Nb2Mo4Co3Ru3 (Pmm2)

This crystal was derived from WMo2Ru3 (P-6m2; itself made from MoRu by substitution) by replacing W by Nb, then making a 1 + 1 superlattice of Ru and Co (10-10) planes.

VASP relaxed the cell in PBEsol, with PBE PAW potentials (Co, Nb_sv, Mo_sv, Ru_pv), a 450 eV cutoff, Gaussian smearing of 0.1 eV. A copy was also relaxed with the machine-learned potential MACE-MPA-0.

Computing times, on virtual CPUs of a shared Intel Xeon server
Method | k-points | One run
PBEsol (VASP) | 13×7×3 | not given
r2SCAN (VASP) | 13×7×3 | not given
MACE-MPA-0 | n/a | under 1 s on 1 CPU
PBEsol+DMFT (w2dynamics) | 12×8×4 | 34 min on 16 CPUs
One run is the wall time to compute the 12-atom cell from scratch, at fixed geometry with those k-points, plus any analysis of its bands, orbitals and charges, which differs between methods. DMFT's k-points and times are for primitive cells, which can have fewer atoms, and one run covers its bands and all the iterations of its loop.

The properties listed below are for a state with no moment on Co. The density of states is a broadened average over interpolated bands, and can be 20% or more from the value at the Fermi level itself.

The crystal is orthorhombic (Pmm2). Its primitive cell in fractional coordinates:
a, b, c = 2.742, 4.656, 13.038 Å; α, β, γ = 90°, 90°, 90°
Mo 0 0.673 0.3352
Mo 0.5 0.1641 0.3355
Mo 0 0.673 0.6648
Mo 0.5 0.1641 0.6645
Co 0.5 0.8268 0.1739
Co 0.5 0.8287 0.5
Co 0.5 0.8268 0.8261
Ru 0 0.3338 0.1744
Ru 0 0.3363 0.5
Ru 0 0.3338 0.8256
Nb 0 0.6727 0
Nb 0.5 0.1669 0

Formation energy (eV/atom): PBEsol gives 0.129, MACE-MPA-0 gives 0.155
Volume per atom (Å³): PBEsol gives 13.87, MACE-MPA-0 gives 14.47
Bulk modulus (GPa): MACE-MPA-0 gives 230
Density of states within 0.4 eV of E_F (states/eV per atom): PBEsol gives 1.08

It has no band gap in PBEsol, and the states at the Fermi level are mainly Co d, Mo d and Ru d. Dynamical mean-field theory (PBEsol+DMFT in w2dynamics; U = 7.3 eV and J = 0.88 eV on Co d; U = 3.2 eV and J = 0.53 eV on Mo d; U = 3 eV and J = 0.48 eV on Nb d; U = 4.7 eV and J = 0.62 eV on Ru d) describes the paramagnet at 600 K. Such results depend on U and J. The paramagnet is a Fermi liquid. It has a mass enhancement of 1.3 and no large unscreened d moment.

At 0 K, MACE-MPA-0 finds no imaginary vibration in a supercell of 48 atoms. In PBEsol it is unstable against its elements.